Computed properties of Ac4CuAg3O4SeS3 (Cm)

This crystal was derived from AcCuOS (P4/nmm) by replacing 25% of the S by Se in an ordered pattern, then replacing 75% of the Cu by Ag in an ordered pattern.

We optimised the atoms and lattice with plane-wave HSE06 in VASP, keeping the symmetry. For comparison we relaxed it with r2SCAN (VASP) and the machine-learned potential MACE-MPA-0.

Computing times, on virtual CPUs of a shared Intel Xeon server
Method | k-points | One run
HSE06 (VASP) | 2×2×2 | 6.4 min on 16 CPUs
r2SCAN (VASP) | 5×5×5 | 8.1 min on 16 CPUs
mBJ (VASP) | 5×5×5 | 60 min on 6 CPUs
MACE-MPA-0 | n/a | 1.1 s on 1 CPU
One run is the wall time to compute the 16-atom cell from scratch, at fixed geometry with those k-points, plus any analysis of its bands, orbitals and charges, which differs between methods. Semilocal runs correct the energies, forces and stresses of HSE06 (VASP) for a coarse k-mesh, and a single run's time leaves them out.

Spin-orbit coupling is left out of the properties listed below, though the crystal holds Ac. The formation energy's elemental references include the S8 molecule. The HSE06 k-mesh is coarse, which can put its gap about 0.1 eV off.

Property | HSE06 | r2SCAN | MACE-MPA-0
Band gap (eV) | 2.21 | 1.51 | n/a
Formation energy (eV/atom) | −2.152 | −2.236 | −2.060
Volume per atom (Å³) | 20.08 | 20.14 | 20.32
Bulk modulus (GPa) | n/a | n/a | 66

In HSE06 the gap is direct in this ordered cell.

At 0 K, MACE-MPA-0 finds no imaginary vibration in a supercell of 64 atoms. Its HSE06 energy of mixing from Ac4Cu4O4SeS3 and Ac4Ag4O4SeS3 in the I4mm structure is +9 meV/atom.

Monoclinic, Cm (No. 8), with a = 8.387 Å, b = 8.333 Å, c = 10.041 Å, β = 113.7°
O 2a (0.245, 0, 0.4947), 2a (0.744, 0, 0.4974), 4b (0.495, 0.249, 0.4973)
Se 2a (0.147, 0, 0.8107)
S 2a (0.643, 0, 0.8286), 4b (0.087, 0.264, 0.1748)
Ag 2a (0.993, 0, 0.0041), 4b (0.262, 0.238, 0.0017)
Cu 2a (0.557, 0, 0.0257)
Ac 2a (0.928, 0, 0.3592), 2a (0.429, 0, 0.3562), 4b (0.313, 0.249, 0.6378)